Orthorhombic ZrTiCuAu3 from first principles

This crystal was derived from Zr2PdAu3 (P4mm) by replacing Pd by Cu, then replacing 50% of the Zr by Ti in an ordered pattern.

VASP relaxed the cell in r2SCAN, with PBE PAW potentials (Ti_sv, Cu, Zr_sv, Au), a 500 eV cutoff, Gaussian smearing of 0.1 eV. A copy was also relaxed with PBEsol (VASP) and the machine-learned potential PET-OMat-S.

Computing times, on virtual CPUs of a shared AMD EPYC server
Method | k-points | One run
r2SCAN (VASP) | 6×6×6 | not given
r2SCAN (GPAW) | 6×6×6 | 59 min on 8 CPUs
PBEsol (VASP) | 6×6×6 | not given
PET-OMat-S | n/a | 1 s on 1 CPU
PBEsol+DMFT (w2dynamics) | 8×8×8 | not given
One run is the wall time to compute the 12-atom cell from scratch, at fixed geometry with those k-points, plus any analysis of its bands, orbitals and charges, which differs between methods. DMFT's k-points and times are for primitive cells, which can have fewer atoms, and one run covers its bands and all the iterations of its loop.

r2SCAN tends to overstate a metal's moments. The spins were started parallel, and another order may lie lower.

The crystal is orthorhombic (Imm2). Its primitive cell in fractional coordinates:
a, b, c = 4.879, 4.882, 9.273 Å; α, β, γ = 105.26°, 105.25°, 90°
Ti 0.9993 0.9993 0.9986
Ti 0.2459 0.7459 0.4917
Zr 0.5002 0.5002 0.0004
Zr 0.7448 0.2448 0.4895
Cu 0.1607 0.1607 0.3214
Cu 0.6647 0.6647 0.3294
Au 0.3248 0.3248 0.6497
Au 0.8272 0.8272 0.6545
Au 0.091 0.591 0.182
Au 0.5852 0.0852 0.1704
Au 0.4137 0.9137 0.8274
Au 0.9173 0.4173 0.8346

Method | Formation energy (eV/atom) | Spin moment per atom (μB) | Volume per atom (Å³) | Bulk modulus (GPa)
r2SCAN | −0.465 | 0.16 | 17.09 | n/a
PBEsol | −0.449 | 0.11 | 16.62 | n/a
PET-OMat-S | −0.437 | n/a | 17.31 | 140

It has no band gap in r2SCAN. The force field EAM has no result, as it relaxes the crystal to another structure. Dynamical mean-field theory (PBEsol+DMFT in w2dynamics; U = 3.7 eV and J = 0.57 eV on Ti d) describes the paramagnet at 600 K. Such results depend on U and J. The paramagnet is a metal whose quasiparticles are damped, so its mass enhancement is rough. It has a mass enhancement of 1.7 and unscreened d moments of up to 0.7 μB.

At 0 K, PET-OMat-S finds no imaginary vibration in a supercell of 48 atoms. Its r2SCAN energy of mixing from Zr2CuAu3 and Ti2CuAu3 in the P4mm structure is −7 meV/atom.